Computed properties of PtLiAgSb (F-43m)

PtLiAgSb was modelled from PtPdAgSb (F-43m) by replacing Pd by Li.

Method
r2SCAN: meta-GGA DFT (our DFT code), gave the structure
HSE06: hybrid DFT (our DFT code), relaxed for itself
PBEsol: plane-wave DFT (our DFT code), relaxed for itself
RPA@r2SCAN: random-phase approximation (VASP), at the r2SCAN geometry

Computing times, on virtual CPUs of a shared AMD EPYC server
Method | k-points | One run
r2SCAN (our DFT code) | 10×10×10 | 30 s on 1 CPU
r2SCAN (GPAW) | 10×10×10 | not given
PBEsol (our DFT code) | 10×10×10 | 29 s on 1 CPU
LAK (VASP) | 10×10×10 | not given
HSE06 (our DFT code) | 8×8×8 | 77 s on 4 CPUs
HISS+SOC (our DFT code) | 8×8×8 | 2.9 min on 16 CPUs
RPA@r2SCAN (VASP) | n/a | not given
One run is the wall time to compute the 4-atom cell from scratch, at fixed geometry with those k-points, plus any analysis of its bands, orbitals and charges, which differs between methods. The RPA's time for a cell covers about twenty starts of its program, on the primitive cell and several k-meshes, which count as one run.

A machine-learned potential finds that this structure, once disturbed, distorts and gains at least 15 meV per atom. The RPA's numerical error is about 5 meV per atom in a crystal with a clear gap and 15 in one without, or at times three times that, so it doesn't resolve smaller differences. The Fermi velocity is from interpolated bands, which at times puts it 10 to 20% too low. HSE06 tends to make a metal's bands too wide and its moments too large, so a GGA is often nearer to measurement. The density of states is a broadened average over interpolated bands, and can be 20% or more from the value at the Fermi level itself.

Structure
Cubic, F-43m (No. 216), with a = 6.497 Å
Li 4a (0, 0, 0)
Ag 4c (1/4, 1/4, 1/4)
Sb 4d (1/4, 1/4, 3/4)
Pt 4b (0, 0, 1/2)

Stability
At 0 K, r2SCAN finds no imaginary vibration at the zone centre, though PBEsol finds almost no stiffness against one strain.

Properties
Formation energy (eV/atom): r2SCAN gives −0.374, HSE06 gives −0.454, PBEsol gives −0.369, RPA@r2SCAN gives −0.370
Volume per atom (Å³): r2SCAN gives 17.14, HSE06 gives 17.04, PBEsol gives 16.72
Density of states at E_F (states/eV per atom): r2SCAN gives 0.28, HSE06 gives 0.24, PBEsol gives 0.28
Highest phonon at Γ (cm⁻¹): r2SCAN gives 289, HSE06 gives 295, PBEsol gives 303
Mean Fermi velocity (10⁵ m/s): r2SCAN gives 8.8, HSE06 gives 10.2, PBEsol gives 8.5

It has no band gap in r2SCAN, and the states at the Fermi level are mainly Sb p and Pt d. It has none in HSE06 or HISS+SOC either.